Relaxed structures: TiPdZn2

In TiPdZn2, one Pd atom in 8 was replaced by Cu or Ag. All runs used one cell of 32 atoms, in which the atoms and the lattice relaxed.

TiPdZn2 (F-43m), relaxed in r2SCAN+SOC:
{"group": "F-43m", "cell": {"a": 6.141}, "sites": [["Pd", "4d", 0.25, 0.25, 0.75], ["Ti", "4a", 0, 0, 0], ["Zn", "4b", 0, 0, 0.5], ["Zn", "4c", 0.25, 0.25, 0.25]]}

TiPdZn2 (F-43m), relaxed in HSEsol:
{"group": "F-43m", "cell": {"a": 6.101}, "sites": [["Pd", "4d", 0.25, 0.25, 0.75], ["Ti", "4a", 0, 0, 0], ["Zn", "4b", 0, 0, 0.5], ["Zn", "4c", 0.25, 0.25, 0.25]]}

TiPdZn2 (F-43m), relaxed in HSE06:
{"group": "F-43m", "cell": {"a": 6.168}, "sites": [["Pd", "4d", 0.25, 0.25, 0.75], ["Ti", "4a", 0, 0, 0], ["Zn", "4b", 0, 0, 0.5], ["Zn", "4c", 0.25, 0.25, 0.25]]}

Cu substituting for Pd in TiPdZn2 (F-43m), 1 in 8, relaxed in r2SCAN:
{"group": "F-43m", "cell": {"a": 12.253}, "sites": [["Cu", "4d", 0.25, 0.25, 0.75], ["Pd", "4c", 0.25, 0.25, 0.25], ["Pd", "24f", 0, 0, 0.249], ["Ti", "16e", 0.1247, 0.1247, 0.1247], ["Ti", "16e", 0.1267, 0.1267, 0.6267], ["Zn", "4a", 0, 0, 0], ["Zn", "4b", 0, 0, 0.5], ["Zn", "16e", 0.1246, 0.1246, 0.3754], ["Zn", "16e", 0.1282, 0.1282, 0.8718], ["Zn", "24g", 0.0022, 0.25, 0.25]]}

Cu substituting for Pd in TiPdZn2 (F-43m), 1 in 8, relaxed in PBEsol:
{"group": "F-43m", "cell": {"a": 12.185}, "sites": [["Cu", "4d", 0.25, 0.25, 0.75], ["Pd", "4c", 0.25, 0.25, 0.25], ["Pd", "24f", 0, 0, 0.2491], ["Ti", "16e", 0.1247, 0.1247, 0.1247], ["Ti", "16e", 0.1267, 0.1267, 0.6267], ["Zn", "4a", 0, 0, 0], ["Zn", "4b", 0, 0, 0.5], ["Zn", "16e", 0.1246, 0.1246, 0.3754], ["Zn", "16e", 0.1282, 0.1282, 0.8718], ["Zn", "24g", 0.0023, 0.25, 0.25]]}

Cu substituting for Pd in TiPdZn2 (F-43m), 1 in 8, relaxed in r2SCAN+SOC:
{"group": "F-43m", "cell": {"a": 12.252}, "sites": [["Cu", "4d", 0.25, 0.25, 0.75], ["Pd", "4c", 0.25, 0.25, 0.25], ["Pd", "24f", 0, 0, 0.249], ["Ti", "16e", 0.1247, 0.1247, 0.1247], ["Ti", "16e", 0.1267, 0.1267, 0.6267], ["Zn", "4a", 0, 0, 0], ["Zn", "4b", 0, 0, 0.5], ["Zn", "16e", 0.1246, 0.1246, 0.3754], ["Zn", "16e", 0.1282, 0.1282, 0.8718], ["Zn", "24g", 0.0022, 0.25, 0.25]]}

Cu substituting for Pd in TiPdZn2 (F-43m), 1 in 8, relaxed in HSEsol:
{"group": "F-43m", "cell": {"a": 12.174}, "sites": [["Cu", "4d", 0.25, 0.25, 0.75], ["Pd", "4c", 0.25, 0.25, 0.25], ["Pd", "24f", 0, 0, 0.2492], ["Ti", "16e", 0.1248, 0.1248, 0.1248], ["Ti", "16e", 0.1263, 0.1263, 0.6263], ["Zn", "4a", 0, 0, 0], ["Zn", "4b", 0, 0, 0.5], ["Zn", "16e", 0.1246, 0.1246, 0.3754], ["Zn", "16e", 0.1279, 0.1279, 0.8721], ["Zn", "24g", 0.002, 0.25, 0.25]]}

Cu substituting for Pd in TiPdZn2 (F-43m), 1 in 8, relaxed in HSE06:
{"group": "F-43m", "cell": {"a": 12.31}, "sites": [["Cu", "4d", 0.25, 0.25, 0.75], ["Pd", "4c", 0.25, 0.25, 0.25], ["Pd", "24f", 0, 0, 0.2492], ["Ti", "16e", 0.1248, 0.1248, 0.1248], ["Ti", "16e", 0.1262, 0.1262, 0.6262], ["Zn", "4a", 0, 0, 0], ["Zn", "4b", 0, 0, 0.5], ["Zn", "16e", 0.1247, 0.1247, 0.3753], ["Zn", "16e", 0.1277, 0.1277, 0.8723], ["Zn", "24g", 0.0018, 0.25, 0.25]]}

Ag substituting for Pd in TiPdZn2 (F-43m), 1 in 8, relaxed in r2SCAN:
{"group": "F-43m", "cell": {"a": 12.308}, "sites": [["Ag", "4d", 0.25, 0.25, 0.75], ["Pd", "4c", 0.25, 0.25, 0.25], ["Pd", "24f", 0, 0, 0.2497], ["Ti", "16e", 0.1231, 0.1231, 0.6231], ["Ti", "16e", 0.125, 0.125, 0.125], ["Zn", "4a", 0, 0, 0], ["Zn", "4b", 0, 0, 0.5], ["Zn", "16e", 0.1244, 0.1244, 0.8756], ["Zn", "16e", 0.1252, 0.1252, 0.3748], ["Zn", "24g", 0.0007, 0.25, 0.25]]}

Ag substituting for Pd in TiPdZn2 (F-43m), 1 in 8, relaxed in PBEsol:
{"group": "F-43m", "cell": {"a": 12.238}, "sites": [["Ag", "4d", 0.25, 0.25, 0.75], ["Pd", "4c", 0.25, 0.25, 0.25], ["Pd", "24f", 0, 0, 0.2497], ["Ti", "16e", 0.1232, 0.1232, 0.6232], ["Ti", "16e", 0.125, 0.125, 0.125], ["Zn", "4a", 0, 0, 0], ["Zn", "4b", 0, 0, 0.5], ["Zn", "16e", 0.1244, 0.1244, 0.8756], ["Zn", "16e", 0.1251, 0.1251, 0.3749], ["Zn", "24g", 0.0008, 0.25, 0.25]]}

Ag substituting for Pd in TiPdZn2 (F-43m), 1 in 8, relaxed in r2SCAN+SOC:
{"group": "F-43m", "cell": {"a": 12.307}, "sites": [["Ag", "4d", 0.25, 0.25, 0.75], ["Pd", "4c", 0.25, 0.25, 0.25], ["Pd", "24f", 0, 0, 0.2498], ["Ti", "16e", 0.1231, 0.1231, 0.6231], ["Ti", "16e", 0.125, 0.125, 0.125], ["Zn", "4a", 0, 0, 0], ["Zn", "4b", 0, 0, 0.5], ["Zn", "16e", 0.1244, 0.1244, 0.8756], ["Zn", "16e", 0.1252, 0.1252, 0.3748], ["Zn", "24g", 0.0007, 0.25, 0.25]]}

Ag substituting for Pd in TiPdZn2 (F-43m), 1 in 8, relaxed in HSEsol:
{"group": "F-43m", "cell": {"a": 12.226}, "sites": [["Ag", "4d", 0.25, 0.25, 0.75], ["Pd", "4c", 0.25, 0.25, 0.25], ["Pd", "24f", 0, 0, 0.2499], ["Ti", "16e", 0.123, 0.123, 0.623], ["Ti", "16e", 0.125, 0.125, 0.125], ["Zn", "4a", 0, 0, 0], ["Zn", "4b", 0, 0, 0.5], ["Zn", "16e", 0.1243, 0.1243, 0.8757], ["Zn", "16e", 0.1252, 0.1252, 0.3748], ["Zn", "24g", 0.0007, 0.25, 0.25]]}

Ag substituting for Pd in TiPdZn2 (F-43m), 1 in 8, relaxed in HSE06:
{"group": "F-43m", "cell": {"a": 12.362}, "sites": [["Ag", "4d", 0.25, 0.25, 0.75], ["Pd", "4c", 0.25, 0.25, 0.25], ["Pd", "24f", 0, 0, 0.2499], ["Ti", "16e", 0.1229, 0.1229, 0.6229], ["Ti", "16e", 0.125, 0.125, 0.125], ["Zn", "4a", 0, 0, 0], ["Zn", "4b", 0, 0, 0.5], ["Zn", "16e", 0.1242, 0.1242, 0.8758], ["Zn", "16e", 0.1252, 0.1252, 0.3748], ["Zn", "24g", 0.0005, 0.25, 0.25]]}
